Relaxed structures: CdSnZnO3

In CdSnZnO3, every Zn atom was replaced by Mg or Cu. Each began in the structure of CdSnZnO3, and the atoms and the lattice relaxed within its symmetry.

CdSnZnO3 (Pmm2), unstable to distortion according to a learned potential, relaxed in PBEsol (GPAW):
{"group": "Pmm2", "cell": {"a": 3.54, "b": 11.717, "c": 4.926}, "sites": [["Cd", "2h", 0.5, 0.3089, 0.7117], ["O", "1a", 0, 0, 0.282], ["O", "1d", 0.5, 0.5, 0.7052], ["O", "2g", 0, 0.3385, 0.9869], ["O", "2h", 0.5, 0.1621, 0.0407], ["Sn", "2g", 0, 0.2055, 0.2602], ["Zn", "1b", 0, 0.5, 0.9007], ["Zn", "1c", 0.5, 0, 0.113]]}

CdSnZnO3 (Pmm2), unstable to distortion according to a learned potential, relaxed in revTPSS (VASP):
{"group": "Pmm2", "cell": {"a": 3.543, "b": 11.848, "c": 4.93}, "sites": [["Cd", "2h", 0.5, 0.3099, 0.7113], ["O", "1a", 0, 0, 0.281], ["O", "1d", 0.5, 0.5, 0.7039], ["O", "2g", 0, 0.339, 0.9963], ["O", "2h", 0.5, 0.1613, 0.0348], ["Sn", "2g", 0, 0.2028, 0.2599], ["Zn", "1b", 0, 0.5, 0.9053], ["Zn", "1c", 0.5, 0, 0.1052]]}

CdSnZnO3 (Pmm2), unstable to distortion according to a learned potential, relaxed in PBE (SIESTA):
{"group": "Pmm2", "cell": {"a": 3.61, "b": 11.986, "c": 4.912}, "sites": [["Cd", "2h", 0.5, 0.3113, 0.7209], ["O", "1a", 0, 0, 0.2724], ["O", "1d", 0.5, 0.5, 0.7052], ["O", "2g", 0, 0.3392, 0.9924], ["O", "2h", 0.5, 0.1613, 0.0324], ["Sn", "2g", 0, 0.2017, 0.2668], ["Zn", "1b", 0, 0.5, 0.9046], ["Zn", "1c", 0.5, 0, 0.0927]]}

CdSnMgO3 (Pmm2), unstable to distortion according to a learned potential, relaxed in PBEsol (GPAW):
{"group": "Pmm2", "cell": {"a": 3.564, "b": 11.781, "c": 4.866}, "sites": [["Cd", "2h", 0.5, 0.3087, 0.7155], ["Mg", "1b", 0, 0.5, 0.8898], ["Mg", "1c", 0.5, 0, 0.1155], ["O", "1a", 0, 0, 0.273], ["O", "1d", 0.5, 0.5, 0.7056], ["O", "2g", 0, 0.3393, 0.9908], ["O", "2h", 0.5, 0.1625, 0.0423], ["Sn", "2g", 0, 0.2056, 0.2595]]}

CdSnMgO3 (Pmm2), unstable to distortion according to a learned potential, relaxed in revTPSS (VASP):
{"group": "Pmm2", "cell": {"a": 3.566, "b": 11.868, "c": 4.925}, "sites": [["Cd", "2h", 0.5, 0.3083, 0.7142], ["Mg", "1b", 0, 0.5, 0.893], ["Mg", "1c", 0.5, 0, 0.115], ["O", "1a", 0, 0, 0.271], ["O", "1d", 0.5, 0.5, 0.7087], ["O", "2g", 0, 0.3403, 0.9962], ["O", "2h", 0.5, 0.1612, 0.0389], ["Sn", "2g", 0, 0.2047, 0.2568]]}

CdSnMgO3 (Pmm2), unstable to distortion according to a learned potential, relaxed in PBE (SIESTA):
{"group": "Pmm2", "cell": {"a": 3.638, "b": 12.057, "c": 4.916}, "sites": [["Cd", "2h", 0.5, 0.3106, 0.7248], ["Mg", "1b", 0, 0.5, 0.8976], ["Mg", "1c", 0.5, 0, 0.1009], ["O", "1a", 0, 0, 0.2643], ["O", "1d", 0.5, 0.5, 0.7099], ["O", "2g", 0, 0.3399, 0.9924], ["O", "2h", 0.5, 0.1615, 0.034], ["Sn", "2g", 0, 0.2031, 0.2624]]}

CdSnCuO3 (Pmm2), unstable to distortion according to a learned potential, relaxed in PBEsol (GPAW):
{"group": "Pmm2", "cell": {"a": 3.904, "b": 10.857, "c": 4.891}, "sites": [["Cd", "2h", 0.5, 0.3034, 0.718], ["Cu", "1b", 0, 0.5, 0.9261], ["Cu", "1c", 0.5, 0, 0.0871], ["O", "1a", 0, 0, 0.1482], ["O", "1d", 0.5, 0.5, 0.8512], ["O", "2g", 0, 0.3252, 0.9312], ["O", "2h", 0.5, 0.1699, 0.0852], ["Sn", "2g", 0, 0.2038, 0.2593]]}

CdSnCuO3 (Pmm2), unstable to distortion according to a learned potential, relaxed in revTPSS (VASP):
{"group": "Pmm2", "cell": {"a": 3.946, "b": 10.917, "c": 4.954}, "sites": [["Cd", "2h", 0.5, 0.3028, 0.7178], ["Cu", "1b", 0, 0.5, 0.9226], ["Cu", "1c", 0.5, 0, 0.0923], ["O", "1a", 0, 0, 0.1475], ["O", "1d", 0.5, 0.5, 0.8507], ["O", "2g", 0, 0.3245, 0.9315], ["O", "2h", 0.5, 0.1702, 0.0876], ["Sn", "2g", 0, 0.2025, 0.2565]]}

CdSnCuO3 (Pmm2), unstable to distortion according to a learned potential, relaxed in PBE (SIESTA):
{"group": "Pmm2", "cell": {"a": 3.979, "b": 11.142, "c": 4.922}, "sites": [["Cd", "2h", 0.5, 0.3062, 0.7246], ["Cu", "1b", 0, 0.5, 0.9353], ["Cu", "1c", 0.5, 0, 0.0734], ["O", "1a", 0, 0, 0.144], ["O", "1d", 0.5, 0.5, 0.8549], ["O", "2g", 0, 0.3273, 0.9317], ["O", "2h", 0.5, 0.1679, 0.0771], ["Sn", "2g", 0, 0.2012, 0.2628]]}
